Tetragonal Zn3Se2Te from first principles

The starting structure is that of ZnSe (F-43m), with 1/3 of the Se replaced by Te in one ordered arrangement.

How was it computed?
Structure relaxed by PBEsol in the program VASP. Also run on that structure: the hybrid HSE06@PBE (GPAW) and LDA+SOC (GPAW). Relaxed separately: the machine-learned potential PET-OMat-S+D3(BJ).

Computing times, on virtual CPUs of a shared Intel Xeon server
Method | k-points | One run
PBEsol (VASP) | 6×6×6 | not given
LDA+SOC (GPAW) | 6×6×6 | 6.2 min on 2 CPUs
SCAN (GPAW) | 6×6×6 | 5.6 min on 6 CPUs
HSE06@PBE (GPAW) | 4×4×4 | 13 min on 2 CPUs
PET-OMat-S+D3(BJ) | n/a | under 1 s on 1 CPU
One run is the wall time to compute the 6-atom cell from scratch, at fixed geometry with those k-points, plus any analysis of its bands, orbitals and charges, which differs between methods.

What does the calculation predict?
Property | Method and value
Band gap (eV) | PBEsol gives 0.99, HSE06@PBE gives 1.99, LDA+SOC gives 0.62
Formation energy (eV/atom) | PBEsol gives −0.558, PET-OMat-S+D3(BJ) gives −0.550
Volume per atom (Å³) | PBEsol gives 24.19, PET-OMat-S+D3(BJ) gives 24.47
Bulk modulus (GPa) | PBEsol gives 59, PET-OMat-S+D3(BJ) gives 57
Harmonic-mean electron mass (m_e) | PBEsol gives 0.085, LDA+SOC gives 0.068
Harmonic-mean hole mass (m_e) | PBEsol gives 0.20, LDA+SOC gives 0.14
Shear modulus (GPa) | PBEsol gives 26, PET-OMat-S+D3(BJ) gives 24

In PBEsol the gap is direct; the valence edge is mainly Te p and Se p; the conduction edge is mainly Zn s and Se s.

What is known of its stability?
At 0 K, PBEsol finds no imaginary vibration at the zone centre.

Where are the atoms?
data_Zn3Se2Te
_symmetry_space_group_name_H-M 'I-4m2'
_symmetry_Int_Tables_number 119
_cell_length_a 4.1
_cell_length_b 4.1
_cell_length_c 17.27
_cell_angle_alpha 90
_cell_angle_beta 90
_cell_angle_gamma 90
loop_
_atom_site_label
_atom_site_fract_x
_atom_site_fract_y
_atom_site_fract_z
Zn1 0 0 0.1582
Zn2 0 0 0.5
Se1 0 0.5 0.0789
Te1 0.5 0 0.25